Relaxed structures: ZrH2

In ZrH2, a fraction x of the H atoms was replaced by O. Every composition used one cell of 12 atoms with 8 of these sites, and the atoms and the lattice relaxed.

ZrHO (F-43m), relaxed in PBE (GPAW):
{"group": "F-43m", "cell": {"a": 5.023}, "sites": [["H", "4d", 0.25, 0.25, 0.75], ["O", "4c", 0.25, 0.25, 0.25], ["Zr", "4a", 0, 0, 0]]}
